HfTi5V2N4 (Pm)

The starting structure is that of Ti2N (P4_2/mnm), with 1/8 of the Ti replaced by Hf and 1/4 of the Ti replaced by V in one ordered arrangement.

How was it computed?
Our DFT code relaxed the cell in r2SCAN, with our DFT code's soft PAW datasets, plane waves to 500 eV, Gaussian smearing of 0.1 eV. That geometry also served for the hybrid HISS+SOC (our DFT code). A copy was also relaxed with PBEsol (our DFT code) and the machine-learned potential PET-MAD-S 1.6.

Computing times, on virtual CPUs of a shared AMD EPYC server
Method | k-points | One run
r2SCAN (our DFT code) | 4×10×4 | 1.9 min on 1 CPU
r2SCAN (VASP) | 4×10×4 | not given
PBEsol (our DFT code) | 4×10×4 | 66 s on 1 CPU
mBEEF (VASP) | 4×10×4 | not given
r2SCAN+D3(BJ)-ATM+SOC (our DFT code) | 4×10×4 | 92 s on 4 CPUs
HISS+SOC (our DFT code) | 4×10×4 | 9.5 min on 16 CPUs
HSE06 (our DFT code) | 4×10×4 | 1.7 min on 4 CPUs
PET-MAD-S 1.6 | n/a | under 1 s on 1 CPU
One run is the wall time to compute the 12-atom cell from scratch, at fixed geometry with those k-points, plus any analysis of its bands, orbitals and charges, which differs between methods.

HISS+SOC tends to make a metal's bands too wide and its moments too large, so a GGA is often nearer to measurement. HISS is a doubly range-separated hybrid on PBE, with exact exchange only at middle range. The density of states is a broadened average over interpolated bands, and can be 20% or more from the value at the Fermi level itself. The k-mesh alone can make changes of about 3% in the density of states, so its trend here is hardly resolved.

What does the calculation predict?
Formation energy (eV/atom): r2SCAN gives −1.316, PBEsol gives −1.326, PET-MAD-S 1.6 gives −1.358
Bulk modulus (GPa): PBEsol gives 221, PET-MAD-S 1.6 gives 190
Density of states within 0.4 eV of E_F (states/eV per atom): r2SCAN gives 0.53, PBEsol gives 0.56, HISS+SOC gives 0.30
Shear modulus (GPa): PBEsol gives 105, PET-MAD-S 1.6 gives 111

What is known of its stability?
At 0 K, PBEsol finds no imaginary vibration at the zone centre.

Where are the atoms?
The crystal is monoclinic (Pm). Its primitive cell in extended XYZ format, in Å:
12
Lattice="7.0486 0 -0.0957 0 3.0185 0 -0.0926 0 6.8786" pbc="T T T"
N 6.899 1.509 3.356
N 7.046 0 -0.078
N 3.601 1.509 -0.011
N 3.528 0 3.349
Ti 6.772 0 1.926
Ti 4.892 1.509 3.444
Ti 6.963 0 4.779
Ti 3.457 0 5.458
Ti 1.461 1.509 0.115
V 5.533 1.509 6.733
V 3.781 0 1.306
Hf 1.994 1.509 3.25